Computed properties of Zr2NiAu3Al2 (P3m1)

The starting structure is a calculated one from the Open Quantum Materials Database.

We optimised the atoms and lattice with plane-wave r2SCAN in our DFT code, keeping the symmetry. For comparison we relaxed it with PBEsol (our DFT code), the machine-learned potential MACE-MPA-0 and the hybrid HSE03 (our DFT code).

Computing times, on virtual CPUs of a shared AMD EPYC server
Method | k-points | One run
r2SCAN (our DFT code) | 9×9×4 | 81 s on 1 CPU
r2SCAN (VASP) | 9×9×4 | not given
PBEsol (our DFT code) | 9×9×4 | 43 s on 1 CPU
r2SCAN+rVV10 (our DFT code) | 9×9×4 | 59 s on 1 CPU
HSE03 (our DFT code) | 9×9×4 | 57 s on 8 CPUs
HSE06 (our DFT code) | 9×9×4 | 55 s on 8 CPUs
MACE-MPA-0 | n/a | under 1 s on 1 CPU
One run is the wall time to compute the 8-atom cell from scratch, at fixed geometry with those k-points, plus any analysis of its bands, orbitals and charges, which differs between methods.

The properties listed below are for a state with no moment on Ni. HSE03 tends to make a metal's bands too wide and its moments too large, so a GGA is often nearer to measurement. HSE03 is the screened hybrid HSE with about the range that was first printed for it, which is shorter than HSE06's. The density of states is a broadened average over interpolated bands, and can be 20% or more from the value at the Fermi level itself.

Method | Formation energy (eV/atom) | Bulk modulus (GPa) | Density of states within 0.4 eV of E_F (states/eV per atom) | Shear modulus (GPa)
r2SCAN | −0.620 | n/a | 0.46 | n/a
PBEsol | −0.620 | 155 | 0.48 | 62
MACE-MPA-0 | −0.575 | 140 | n/a | 59
HSE03 | n/a | n/a | 0.39 | n/a

The force field EAM disagrees on the shear modulus, giving 9 GPa.

At 0 K, PBEsol finds no imaginary vibration at the zone centre.

data_Zr2NiAu3Al2
_symmetry_space_group_name_H-M 'P3m1'
_symmetry_Int_Tables_number 156
_cell_length_a 4.354
_cell_length_b 4.354
_cell_length_c 8.513
_cell_angle_alpha 90
_cell_angle_beta 90
_cell_angle_gamma 120
loop_
_atom_site_label
_atom_site_fract_x
_atom_site_fract_y
_atom_site_fract_z
Al1 0.6667 0.3333 0.2737
Al2 0.6667 0.3333 0.7354
Ni1 0 0 0.3182
Zr1 0 0 0.0015
Zr2 0.3333 0.6667 0.4857
Au1 0 0 0.6419
Au2 0.3333 0.6667 0.1654
Au3 0.3333 0.6667 0.8347